CaCu2SiS2Se2 (Fmm2)

This crystal was built from MgCu2SiS2Se2 (Fmm2) by replacing Mg by Ca.

Method
We optimised the atoms and lattice with plane-wave r2SCAN in VASP, keeping the symmetry. For comparison we relaxed it with the hybrid HSE06 (VASP) and PBEsol (VASP).

Computing times, on virtual CPUs of a shared Intel Xeon server
Method | k-points | One run
r2SCAN (VASP) | 6×6×6 | 4.6 min on 6 CPUs
PBEsol (VASP) | 6×6×6 | 3.3 min on 1 CPU
B3PW91 (VASP) | 3×3×3 | 4 min on 6 CPUs
HSE06 (VASP) | 3×3×3 | 3 min on 16 CPUs
One run is the wall time to compute the 8-atom cell from scratch, at fixed geometry with those k-points, plus any analysis of its bands, orbitals and charges, which differs between methods. Semilocal runs correct the energies, forces and stresses of HSE06 (VASP) for a coarse k-mesh, and a single run's time leaves them out.

The cell's proportions changed by 22% as it relaxed. The formation energy's elemental references include the S8 molecule. The thermal expansion is from quasi-harmonic theory to first order, for the perfect crystal. Against 74 measured crystals, r2SCAN's mean coefficient was typically 10% off, and one time in ten 30% or more. PBEsol's was no worse, at 9% and 21%. The phonons were computed in supercells, with k-meshes of their own. The learned potential's expansion is only a rough guide: typically 10% off PBEsol's, and at times a third or more. The HSE06 k-mesh is coarse, which can put its gap about 0.05 eV off.

Structure
data_CaCu2SiS2Se2
_symmetry_space_group_name_H-M 'Fmm2'
_symmetry_Int_Tables_number 42
_cell_length_a 8.096
_cell_length_b 8.746
_cell_length_c 9.534
_cell_angle_alpha 90
_cell_angle_beta 90
_cell_angle_gamma 90
loop_
_atom_site_label
_atom_site_fract_x
_atom_site_fract_y
_atom_site_fract_z
Ca1 0 0 0.8288
Si1 0 0 0.2602
S1 0 0.1985 0.3895
Cu1 0.25 0.25 0.4961
Se1 0.2268 0 0.1202

Stability
At 0 K, r2SCAN finds no imaginary vibration at the zone centre.

Properties
Property | Method and value
Band gap (eV) | r2SCAN gives 1.65, HSE06 gives 2.51, PBEsol gives 1.23
Formation energy (eV/atom) | r2SCAN gives −0.915, HSE06 gives −0.925, PBEsol gives −0.791
Volume per atom (Å³) | r2SCAN gives 21.09, HSE06 gives 21.43, PBEsol gives 20.61
Mean linear thermal expansion coefficient at 300 K (10⁻⁶/K) | r2SCAN gives 12.0, PBEsol gives 10.8

In r2SCAN the gap is indirect; the valence edge is mainly Cu d and S p.